Relaxed structures: Mo5Ge3

The amount of As in Mo5Ge3 was varied, by putting it in place of one Ge atom (next to 2 Ge and 8 Mo) in cells of 32 and 16 atoms. In each cell the atoms and the lattice relaxed.

Mo5Ge3 (I4/mcm), relaxed in PBE (GPAW):
{"group": "I4/mcm", "cell": {"a": 9.887, "c": 4.991}, "sites": [["Ge", "4a", 0, 0, 0.25], ["Ge", "8h", 0.1681, 0.3319, 0], ["Mo", "4b", 0, 0.5, 0.25], ["Mo", "16k", 0.077, 0.23, 0.5]]}

Mo5Ge3 (I4/mcm), relaxed in LDA (CP2K):
{"group": "I4/mcm", "cell": {"a": 9.724, "c": 4.902}, "sites": [["Ge", "4a", 0, 0, 0.25], ["Ge", "8h", 0.168, 0.332, 0], ["Mo", "4b", 0, 0.5, 0.25], ["Mo", "16k", 0.0769, 0.229, 0.5]]}

As substituting for Ge (next to 2 Ge and 8 Mo) in Mo5Ge3 (I4/mcm), 8.33% As, relaxed in PBE (GPAW):
32
Lattice="4.9404 4.9402 -2.4995 -4.9404 4.9402 2.4995 0.0002 0 9.9985" pbc="T T T"
Mo 0.759 2.273 0.002
Mo 2.677 4.183 0.006
Ge 1.655 6.601 -0.006
Mo 0 4.941 1.251
Mo -0.76 2.262 2.503
Ge 1.657 3.284 2.5
Mo -2.668 4.179 2.502
Mo 2.673 5.703 2.495
Ge -1.663 6.598 2.494
Mo 0.761 7.611 2.507
Ge -4.937 4.94 3.725
Mo 0 4.943 3.749
As 0 9.878 3.749
Ge 4.937 4.94 3.774
Mo 0.761 2.262 4.996
Ge -1.656 3.284 4.999
Mo 2.668 4.179 4.997
Mo -2.673 5.703 5.004
Ge 1.663 6.598 5.005
Mo -0.761 7.611 4.991
Mo 0 4.941 6.248
Mo -0.758 2.273 7.497
Ge 1.662 3.279 7.498
Mo -2.677 4.183 7.493
Mo 2.671 5.697 7.5
Ge -1.655 6.601 7.505
Mo 0.758 7.613 7.497
Ge 0 0.003 8.749
Mo 0 4.936 8.749
Ge -1.661 3.279 9.999
Mo -2.671 5.697 9.997
Mo -0.758 7.613 10

As substituting for Ge (next to 2 Ge and 8 Mo) in Mo5Ge3 (I4/mcm), 8.33% As, relaxed in LDA (CP2K):
32
Lattice="4.8585 4.8585 -2.4559 -4.8585 4.8585 2.4559 0.0009 0 9.8252" pbc="T T T"
Mo 0.747 2.227 0.001
Mo 2.643 4.114 0.005
Ge 1.627 6.49 -0.006
Mo 0.001 4.859 1.229
Mo -0.747 2.214 2.458
Ge 1.628 3.23 2.458
Mo -2.632 4.11 2.458
Mo 2.64 5.608 2.453
Ge -1.634 6.488 2.45
Mo 0.749 7.496 2.463
Ge -4.855 4.858 3.654
Mo 0 4.862 3.684
Ge 4.855 4.858 3.715
As 0 9.715 3.684
Mo 0.747 2.214 4.91
Ge -1.628 3.23 4.911
Mo 2.633 4.11 4.911
Mo -2.64 5.608 4.916
Ge 1.635 6.488 4.919
Mo -0.748 7.496 4.906
Mo 0 4.859 6.14
Mo -0.746 2.227 7.368
Ge 1.634 3.225 7.368
Mo -2.643 4.114 7.364
Mo 2.636 5.603 7.369
Ge -1.626 6.49 7.375
Mo 0.746 7.496 7.367
Ge 0.001 0.002 8.597
Mo 0.001 4.854 8.597
Ge -1.632 3.225 9.827
Mo -2.635 5.603 9.825
Mo -0.744 7.496 9.827

As substituting for Ge (next to 2 Ge and 8 Mo) in Mo5Ge3 (I4/mcm), 16.7% As, relaxed in PBE (GPAW):
{"group": "I422", "cell": {"a": 9.872, "c": 5.01}, "sites": [["As", "2b", 0, 0, 0.5], ["Ge", "2a", 0, 0, 0], ["Ge", "8j", 0.1679, 0.3321, 0.25], ["Mo", "4c", 0, 0.5, 0], ["Mo", "16k", 0.0765, 0.2291, 0.749]]}

As substituting for Ge (next to 2 Ge and 8 Mo) in Mo5Ge3 (I4/mcm), 16.7% As, relaxed in r2SCAN (VASP):
{"group": "I422", "cell": {"a": 9.839, "c": 4.983}, "sites": [["As", "2b", 0, 0, 0.5], ["Ge", "2a", 0, 0, 0], ["Ge", "8j", 0.1678, 0.3322, 0.25], ["Mo", "4c", 0, 0.5, 0], ["Mo", "16k", 0.0769, 0.2292, 0.7491]]}

As substituting for Ge (next to 2 Ge and 8 Mo) in Mo5Ge3 (I4/mcm), 16.7% As, relaxed in LDA (CP2K):
{"group": "I422", "cell": {"a": 9.71, "c": 4.924}, "sites": [["As", "2b", 0, 0, 0.5], ["Ge", "2a", 0, 0, 0], ["Ge", "8j", 0.1677, 0.3323, 0.25], ["Mo", "4c", 0, 0.5, 0], ["Mo", "16k", 0.0767, 0.2282, 0.7491]]}
